Relaxed structures: IrPd2NiGe2

Films of IrPd2NiGe2 with (100) faces were cut to different thicknesses. Each has the bulk's composition, and bare surfaces. The in-plane lattice was held at the bulk's, and all atoms relaxed.

The (100) surface of IrPd2NiGe2 (P4/nmm), 3.7 Å film, relaxed in PBEsol:
12
Lattice="3.7158 0 0 0 12.5082 0 0 0 14.8579" pbc="T T F"
Ge 0 10.966 6.293
Ir 1.858 0.065 6.487
Ge 0 4.678 6.543
Ni 1.858 6.189 6.634
Pd 0 8.503 6.819
Pd 0 2.221 6.914
Pd 1.858 10.287 7.944
Pd 1.858 4.005 8.039
Ni 0 6.319 8.224
Ge 1.858 7.83 8.315
Ir 0 12.443 8.371
Ge 1.858 1.542 8.565

The (100) surface of IrPd2NiGe2 (P4/nmm), 5.6 Å film, relaxed in PBEsol:
18
Lattice="3.7158 0 0 0 12.5082 0 0 0 16.7157" pbc="T T F"
Ge 0 10.918 6.316
Ir 1.858 12.474 6.41
Ge 0 4.751 6.579
Ni 1.858 6.182 6.724
Pd 0 2.332 6.837
Pd 0 8.518 6.845
Ge 1.858 1.543 8.358
Pd 1.858 4.024 8.358
Ni 0 6.276 8.358
Ge 1.858 7.845 8.358
Pd 1.858 10.298 8.358
Ir 0 12.42 8.358
Pd 0 2.332 9.878
Pd 0 8.518 9.87
Ni 1.858 6.182 9.992
Ge 0 4.751 10.136
Ir 1.858 12.474 10.306
Ge 0 10.918 10.399

The (100) surface of IrPd2NiGe2 (P4/nmm), 7.4 Å film, relaxed in PBEsol:
24
Lattice="3.7158 0 0 0 12.5082 0 0 0 18.5736" pbc="T T F"
Ge 0 10.897 6.336
Ir 1.858 12.501 6.376
Ge 0 4.818 6.589
Ni 1.858 6.247 6.723
Pd 0 2.387 6.874
Pd 0 8.471 6.905
Pd 1.858 10.245 8.228
Ge 1.858 1.597 8.339
Pd 1.858 4.074 8.347
Ir 0 12.462 8.303
Ni 0 6.265 8.437
Ge 1.858 7.824 8.423
Ni 1.858 6.243 10.137
Ge 0 4.684 10.15
Pd 0 8.434 10.226
Ge 0 10.911 10.234
Ir 1.858 0.046 10.27
Pd 0 2.263 10.346
Pd 1.858 4.037 11.668
Pd 1.858 10.121 11.699
Ni 0 6.261 11.85
Ge 1.858 7.69 11.984
Ir 0 0.007 12.198
Ge 1.858 1.611 12.237
